Relaxed structures: LaLuO3

In LaLuO3, every Lu atom was replaced by Sc, Y or Gd. Each began in the structure of LaLuO3, and the atoms and the lattice relaxed within its symmetry.

LaLuO3 (P2/c), relaxed in PBEsol:
{"group": "P2/c", "cell": {"a": 5.841, "b": 7.407, "c": 6.558, "beta": 91.74}, "sites": [["La", "4g", 0.2412, 0.3635, 0.4177], ["Lu", "4g", 0.2518, 0.1174, 0.9002], ["O", "2e", 0, 0.099, 0.25], ["O", "2e", 0, 0.3383, 0.75], ["O", "4g", 0.3426, 0.3628, 0.0751], ["O", "4g", 0.3614, 0.1121, 0.5894]]}

LaYO3 (P2/c), relaxed in PBEsol:
{"group": "P2/c", "cell": {"a": 5.891, "b": 7.521, "c": 6.581, "beta": 90.95}, "sites": [["La", "4g", 0.2425, 0.3662, 0.4193], ["O", "2e", 0, 0.1037, 0.25], ["O", "2e", 0, 0.3452, 0.75], ["O", "4g", 0.345, 0.3662, 0.0774], ["O", "4g", 0.36, 0.1159, 0.5877], ["Y", "4g", 0.2505, 0.1187, 0.9058]]}

LaScO3 (P2/c), held on the lattice of LaLuO3, relaxed in PBEsol:
{"group": "P2/c", "cell": {"a": 5.841, "b": 7.406, "c": 6.559, "beta": 91.74}, "sites": [["La", "4g", 0.2444, 0.3528, 0.4202], ["O", "2e", 0, 0.093, 0.25], ["O", "2e", 0, 0.312, 0.75], ["O", "4g", 0.3377, 0.3552, 0.0665], ["O", "4g", 0.363, 0.102, 0.5926], ["Sc", "4g", 0.2545, 0.114, 0.8882]]}
